Computed properties of Ca5AuZn4 (P4/mmm)

The starting structure is a calculated one from the Alexandria database (agm003644966).

How was it computed?
The geometry is from r2SCAN (our DFT code, 500 eV cutoff) under symmetry constraints. Values from PBEsol+SOC (our DFT code) and the machine-learned potential PET-OMat-S follow a separate relaxation.

Computing times, on virtual CPUs of a shared AMD EPYC server
Method | k-points | One run
r2SCAN (our DFT code) | 9×9×2 | 65 s on 1 CPU
r2SCAN (VASP) | 9×9×2 | not given
PBEsol+SOC (our DFT code) | 9×9×2 | 49 s on 2 CPUs
HLE17 (VASP) | 9×9×2 | not given
HSE06 (our DFT code) | 9×9×2 | 33 s on 8 CPUs
PET-OMat-S | n/a | under 1 s on 1 CPU
One run is the wall time to compute the 10-atom cell from scratch, at fixed geometry with those k-points, plus any analysis of its bands, orbitals and charges, which differs between methods.

The density of states is a broadened average over interpolated bands, and can be 20% or more from the value at the Fermi level itself. The k-mesh alone can make changes of about 3% in the density of states, so its trend here is hardly resolved.

Where are the atoms?
The crystal is tetragonal (P4/mmm). Its primitive cell in JSON:
{"lattice_angstrom": [[3.6287, 0.0, 0.0], [0.0, 3.6287, 0.0], [0.0, 0.0, 18.4145]], "species": ["Ca", "Ca", "Ca", "Ca", "Ca", "Zn", "Zn", "Zn", "Zn", "Au"], "fractional": [[0.0, 0.0, 0.0], [0.0, 0.0, 0.2013], [0.0, 0.0, 0.7987], [0.0, 0.0, 0.4035], [0.0, 0.0, 0.5965], [0.5, 0.5, 0.1004], [0.5, 0.5, 0.8996], [0.5, 0.5, 0.2993], [0.5, 0.5, 0.7007], [0.5, 0.5, 0.5]]}

What is known of its stability?
At 0 K, PBEsol+SOC finds no imaginary vibration at the zone centre.

What does the calculation predict?
Formation energy (eV/atom): r2SCAN gives −0.343, PBEsol+SOC gives −0.315, PET-OMat-S gives −0.354
Bulk modulus (GPa): PBEsol+SOC gives 40, PET-OMat-S gives 34
Density of states within 0.4 eV of E_F (states/eV per atom): r2SCAN gives 0.63, PBEsol+SOC gives 0.65
Shear modulus (GPa): PBEsol+SOC gives 23, PET-OMat-S gives 21